Magnetic moments of CoZnVO4 (P4122)

The starting structure is that of Zn2TiO4 (P4122), with the Zn on one of its sites replaced by Co, and Ti replaced by V.

Method
VASP relaxed the atoms and the lattice in PBE+U, with PBE PAW potentials (O, V_pv, Co, Zn), a 520 eV cutoff, Gaussian smearing of 0.05 eV, U = 3.25 eV on V d, U = 3.32 eV on Co d and 4×4×3 k-points along the computed cell's own vectors. r2SCAN was run once at that geometry, with no U, from the same starting spins. The spins are collinear and spin–orbit coupling is left out, so no moment has an orbital part. An atom's moment is the part within a sphere round it, so the atoms' moments needn't add up to the cell's. In a test, such moments on V to Ni lay typically 0.2 to 0.4 μB from measured ordered moments. In a test, a search of spin orders like the one below ended with antiparallel spins for three in four known antiferromagnets, and with parallel ones for seven in eight ferromagnets.

Computing times, on virtual CPUs of a shared server
Method | k-points | Work | Runs | Total CPU time
PBE+U (VASP) | 4×4×3 | 1 cell of 28 atoms, relaxed | 21 | 28 h
r2SCAN (VASP) | 4×4×3 | 1 cell of 28 atoms, fixed geometry | 1 | 10 h
A total includes any relaxation, mostly from another method's geometry, and further runs for band edges, spin states, other properties or references, whose cells and meshes can differ.

The PBE+U formation energy is against the pure elements, each relaxed by the same method but with no U on V or Co. It includes the fitted corrections of Wang et al. (2021) that the Materials Project uses: −0.687 eV for each O, −1.700 eV for each V and −1.638 eV for each Co. In a test on known compounds, such values lay typically 0.05 eV per atom from measured enthalpies, and over 0.18 in one case of ten. It doesn't show whether the crystal is stable against other compounds.

Structure
The crystal is tetragonal (P4122). Its 28-atom cell in extended XYZ format, in Å:
28
Lattice="6.0031 0 0 0 6.0031 0 0 0 8.501" pbc="T T T"
O 5.862 4.393 2.163
O 1.611 5.862 4.288
O 4.393 0.141 0.038
O 5.862 1.611 2.088
O 0.141 4.393 6.338
O 0.141 1.611 6.413
O 4.393 5.862 4.213
O 1.611 0.141 8.463
O 3.093 1.609 1.984
O 4.394 3.093 4.109
O 1.609 2.91 8.36
O 3.093 4.394 2.266
O 2.91 1.609 6.517
O 2.91 4.394 6.235
O 1.609 3.093 4.392
O 4.394 2.91 0.141
V 3.002 1.466 0
V 4.537 3.002 2.125
V 1.466 3.002 6.376
V 3.002 4.537 4.25
Co 0 1.494 0
Co 4.509 0 2.125
Co 1.494 0 6.376
Co 0 4.509 4.25
Zn 1.509 1.509 3.188
Zn 4.494 1.509 5.313
Zn 1.509 4.494 1.063
Zn 4.494 4.494 7.438

Spin moments in μB, in the same order of atoms:
PBE+U: 0.01 −0.01 −0.01 0.01 0.01 0.01 −0.01 −0.01 0.04 −0.04 −0.04 0.04 0.04 0.04 −0.04 −0.04 1.01 −1.01 −1.01 1.01 −2.71 2.71 2.71 −2.71 0.00 0.00 0.00 0.00
r2SCAN: 0.01 −0.01 −0.01 0.01 0.01 0.01 −0.01 −0.01 0.05 −0.05 −0.05 0.05 0.05 0.05 −0.05 −0.05 1.02 −1.02 −1.02 1.02 −2.68 2.68 2.68 −2.68 0.00 0.00 0.00 0.00

Results
Property | Method and value
Net spin moment of the 28-atom cell | PBE+U gives 0.00 μB, r2SCAN gives 0.00 μB
Formation energy | PBE+U gives −1.971 eV/atom
Volume | PBE+U gives 10.94 Å³ per atom

In PBE+U the state given has antiparallel spins that cancel, and a gap at the computed k-points. Its spins started with sizes of 3 μB on V and 4 μB on Co. The crystal was first relaxed from a start with parallel spins, and two other patterns of signs were then tried at that geometry. The lower lay 258 meV per atom of Co or V below the first state, so it was relaxed in its turn and is the one given. The first had parallel spins, with a net moment of 16.00 μB for this cell. An order that wasn't tried may lie lower. The same was done from low starting moments on Co, which ended 44 meV per atom higher, with no moment on Co. The relaxation kept the symmetry of the atoms and their starting spins. Any distortions of under 0.02 Å were then averaged out.